Crystal record: CaRuGa2 (R-3m)

The starting structure is a calculated one from the Alexandria database (agm001934068).

Structure relaxed by r2SCAN in our DFT code. Also run on that structure: the hybrid HSE06 (our DFT code). Relaxed separately: PBEsol (our DFT code) and the machine-learned potential PET-MAD-S 1.6.

Computing times, on virtual CPUs of a shared AMD EPYC server
Method | k-points | One run
r2SCAN (our DFT code) | 11×11×11 | 68 s on 1 CPU
r2SCAN (VASP) | 11×11×11 | not given
PBEsol (our DFT code) | 11×11×11 | 31 s on 1 CPU
TM (VASP) | 11×11×11 | not given
r2SCAN (our DFT code, second run) | 11×11×11 | 37 s on 1 CPU
HSE06 (our DFT code) | 10×10×10 | 1.7 min on 8 CPUs
PET-MAD-S 1.6 | n/a | under 1 s on 1 CPU
One run is the wall time to compute the 4-atom cell from scratch, at fixed geometry with those k-points, plus any analysis of its bands, orbitals and charges, which differs between methods.

The Fermi velocity is from interpolated bands, which at times puts it 10 to 20% too low. HSE06 tends to make a metal's bands too wide and its moments too large, so a GGA is often nearer to measurement. The density of states is a broadened average over interpolated bands, and can be 20% or more from the value at the Fermi level itself.

Trigonal, R-3m (No. 166, hexagonal axes), with a = 4.196 Å, c = 15.794 Å
Ca 3a (0, 0, 0)
Ga 6c (0, 0, 0.2077)
Ru 3b (0, 0, 1/2)

Property | r2SCAN | HSE06 | PBEsol | PET-MAD-S 1.6
Formation energy (eV/atom) | −0.404 | n/a | −0.343 | −0.416
Volume per atom (Å³) | 20.07 | n/a | 19.56 | 20.08
Bulk modulus (GPa) | n/a | n/a | 76 | 73
Density of states at E_F (states/eV per atom) | 0.41 | 0.37 | 0.44 | n/a
Shear modulus (GPa) | n/a | n/a | 33 | 32
Debye temperature from elasticity (K) | n/a | n/a | 292 | 288
Highest phonon at Γ (cm⁻¹) | n/a | n/a | 228 | 222
Mean Fermi velocity (10⁵ m/s) | 6.0 | 6.7 | 5.5 | n/a

It has no band gap in r2SCAN, and the states at the Fermi level are mainly Ga p and Ru d. It has none in HSE06 either.

At 0 K, PBEsol finds no imaginary vibration at the zone centre.